Relaxed structures: Cd2Sn2C3

In Cd2Sn2C3, every Cd atom was replaced by Li, Zn or Ag. Each began in the structure of Cd2Sn2C3, and the atoms and the lattice relaxed within its symmetry.

Zn2Sn2C3 (R3m), held on the lattice of Cd2Sn2C3, relaxed in PBEsol (VASP):
{"group": "R3m", "cell": {"a": 3.691, "c": 29.505}, "sites": [["C", "3a", 0, 0, 0.0015], ["C", "3a", 0, 0, 0.2151], ["C", "3a", 0, 0, 0.7784], ["Sn", "3a", 0, 0, 0.1384], ["Sn", "3a", 0, 0, 0.7002], ["Zn", "3a", 0, 0, 0.2837], ["Zn", "3a", 0, 0, 0.8857]]}
